Crystal record: Zr3Sc5Fe2Co6 (C2)

Zr3Sc5Fe2Co6 was built from Sc4FeCo3 (I4/mmm) by replacing 37.5% of the Sc by Zr in an ordered pattern.

How was it computed?
Structure relaxed by r2SCAN in the program VASP. Relaxed separately: PBEsol (VASP) and the machine-learned potential MACE-MPA-0.

Computing times, on virtual CPUs of a shared Intel Xeon server
Method | k-points | One run
r2SCAN (VASP) | 6×6×6 | not given
PBEsol (VASP) | 6×6×6 | not given
MACE-MPA-0 | n/a | under 1 s on 1 CPU
PBEsol+DMFT (w2dynamics) | 6×6×6 | 19 min on 16 CPUs
One run is the wall time to compute the 16-atom cell from scratch, at fixed geometry with those k-points, plus any analysis of its bands, orbitals and charges, which differs between methods. DMFT's k-points and times are for primitive cells, which can have fewer atoms, and one run covers its bands and all the iterations of its loop.

r2SCAN tends to overstate a metal's moments. The spins were started parallel, and another order may lie lower.

What does the calculation predict?
Property | Method and value
Formation energy (eV/atom) | r2SCAN gives −0.257, PBEsol gives −0.326, MACE-MPA-0 gives −0.298
Spin moment per atom (μB) | r2SCAN gives 0.17, PBEsol gives 0.11
Volume per atom (Å³) | r2SCAN gives 15.70, PBEsol gives 14.87, MACE-MPA-0 gives 15.59
Bulk modulus (GPa) | MACE-MPA-0 gives 123

It has no band gap in r2SCAN. Dynamical mean-field theory (PBEsol+DMFT in w2dynamics; U = 7.3 eV and J = 0.88 eV on Co d; U = 6.6 eV and J = 0.82 eV on Fe d) describes the paramagnet at 600 K. Such results depend on U and J. The paramagnet is a Fermi liquid. It has a mass enhancement of 1.6 and no large unscreened d moment.

What is known of its stability?
At 0 K, MACE-MPA-0 finds no imaginary vibration in a supercell of 64 atoms. Its r2SCAN energy of mixing from Sc4FeCo3 and Zr4FeCo3 in the I4/mmm structure is −50 meV/atom.

Where are the atoms?
The crystal is monoclinic (C2). Its primitive cell in POSCAR format:
Zr3Sc5Fe2Co6
1.0
-4.4583 4.4498 0
-4.4591 -4.4506 0
2.2296 2.2253 6.3289
Sc Zr Fe Co
5 3 2 6
Direct
0.75 0.3755 0.251
0.25 0.8755 0.251
0.25 0.3727 0.2455
0.75 0.624 0.7479
0.25 0.1265 0.7529
0.75 0.1283 0.7566
0.25 0.6266 0.7532
0.75 0.8719 0.2437
0.9974 0.9952 0.9975
0.5026 0.5023 0.9975
0.9988 0.5012 0.9985
0.5012 0.9973 0.9985
0.9988 0.2482 0.5015
0.5012 0.7533 0.5015
0.5014 0.2481 0.5015
0.9986 0.7534 0.5015